Sc6In2BN (P4/mmm)

Sc6In2BN was built from Sc3InN (Pm-3m) by making a 1 + 1 superlattice of N and C (001) planes, then replacing C by B.

How was it computed?
The geometry is from r2SCAN (VASP, 520 eV cutoff) under symmetry constraints. Values from PBEsol (VASP) and the machine-learned potential SevenNet-0 follow a separate relaxation.

Computing times, on virtual CPUs of a shared Intel Xeon server
Method | k-points | One run
r2SCAN (VASP) | 7×7×4 | 4.8 min on 2 CPUs
PBEsol (VASP) | 7×7×4 | 4.2 min on 1 CPU
HSE06 (VASP) | 8×8×4 | 30 min on 16 CPUs
SevenNet-0 | n/a | under 1 s on 1 CPU
One run is the wall time to compute the 10-atom cell from scratch, at fixed geometry with those k-points, plus any analysis of its bands, orbitals and charges, which differs between methods. HSE06 (VASP) takes its exact exchange from every second k-point along each axis.

Where are the atoms?
The crystal is tetragonal (P4/mmm). Its primitive cell in POSCAR format:
Sc6In2BN
1.0
4.5707 0 0
0 4.5707 0
0 0 9.1489
B N Sc In
1 1 6 2
Direct
0.5 0.5 0.25
0.5 0.5 0.75
0 0.5 0.25
0 0.5 0.75
0.5 0 0.25
0.5 0 0.75
0.5 0.5 0.9941
0.5 0.5 0.5059
0 0 0.9946
0 0 0.5054

What does the calculation predict?
Property | r2SCAN | PBEsol | SevenNet-0
Formation energy (eV/atom) | −0.924 | −0.842 | −0.804
Volume per atom (Å³) | 19.11 | 18.54 | 19.17
Bulk modulus (GPa) | 96 | 97 | 82
Shear modulus (GPa) | 80 | 78 | 26
Debye temperature from elasticity (K) | 514 | 504 | 299
Highest TO phonon at Γ (cm⁻¹) | n/a | 529 | 566

It has no band gap in r2SCAN.

What is known of its stability?
At 0 K, PBEsol finds no imaginary vibration at the zone centre, though SevenNet-0 finds it unstable, with imaginary vibration in a supercell of 40 atoms (down to 41i cm⁻¹).